Relaxed structures: PdSiTe

Biaxial strain was applied to PdSiTe in the (100) plane. Positive strain is tensile. Indices refer to the conventional cell of the ordered crystal (Pca21). The atoms and the rest of the lattice relaxed, so that the only stress is the imposed one.

PdSiTe (Pca21), +1% biaxial strain in the (100) plane, relaxed in r2SCAN (VASP):
{"group": "Pca2_1", "cell": {"a": 6.174, "b": 6.386, "c": 6.247}, "sites": [["Pd", "4a", 0.0238, 0.2191, 0.0035], ["Si", "4a", 0.1174, 0.1149, 0.3742], ["Te", "4a", 0.1192, 0.6412, 0.1151]]}

PdSiTe (Pca21), +1% biaxial strain in the (100) plane, relaxed in PBEsol (VASP):
{"group": "Pca2_1", "cell": {"a": 6.118, "b": 6.292, "c": 6.196}, "sites": [["Pd", "4a", 0.0228, 0.2228, 0.0042], ["Si", "4a", 0.1201, 0.1135, 0.3717], ["Te", "4a", 0.1202, 0.639, 0.1169]]}

PdSiTe (Pca21), +2% biaxial strain in the (100) plane, relaxed in r2SCAN (VASP):
{"group": "Pca2_1", "cell": {"a": 6.139, "b": 6.449, "c": 6.309}, "sites": [["Pd", "4a", 0.0233, 0.2174, 0.0034], ["Si", "4a", 0.1162, 0.1141, 0.3734], ["Te", "4a", 0.1177, 0.6424, 0.116]]}

PdSiTe (Pca21), +2% biaxial strain in the (100) plane, relaxed in PBEsol (VASP):
{"group": "Pca2_1", "cell": {"a": 6.078, "b": 6.354, "c": 6.258}, "sites": [["Pd", "4a", 0.023, 0.2216, 0.0039], ["Si", "4a", 0.1177, 0.1126, 0.3708], ["Te", "4a", 0.1189, 0.6393, 0.1181]]}

PdSiTe (Pca21), +3% biaxial strain in the (100) plane, relaxed in r2SCAN (VASP):
{"group": "Pca2_1", "cell": {"a": 6.102, "b": 6.512, "c": 6.37}, "sites": [["Pd", "4a", 0.0232, 0.2154, 0.0031], ["Si", "4a", 0.1145, 0.1134, 0.3726], ["Te", "4a", 0.1164, 0.644, 0.1171]]}

PdSiTe (Pca21), +3% biaxial strain in the (100) plane, relaxed in PBEsol (VASP):
{"group": "Pca2_1", "cell": {"a": 6.038, "b": 6.416, "c": 6.319}, "sites": [["Pd", "4a", 0.0227, 0.2202, 0.0039], ["Si", "4a", 0.116, 0.1118, 0.3698], ["Te", "4a", 0.1169, 0.6402, 0.1191]]}

PdSiTe (Pca21), +3% biaxial strain in the (100) plane, other dimensions held, relaxed in r2SCAN (VASP):
{"group": "Pca2_1", "cell": {"a": 6.206, "b": 6.512, "c": 6.37}, "sites": [["Pd", "4a", 0.0233, 0.2153, 0.0031], ["Si", "4a", 0.1162, 0.1146, 0.3739], ["Te", "4a", 0.1178, 0.6445, 0.1158]]}

PdSiTe (Pca21), +3% biaxial strain in the (100) plane, other dimensions held, relaxed in PBEsol (VASP):
{"group": "Pca2_1", "cell": {"a": 6.156, "b": 6.416, "c": 6.319}, "sites": [["Pd", "4a", 0.023, 0.22, 0.0037], ["Si", "4a", 0.118, 0.1134, 0.3714], ["Te", "4a", 0.1195, 0.6408, 0.1178]]}
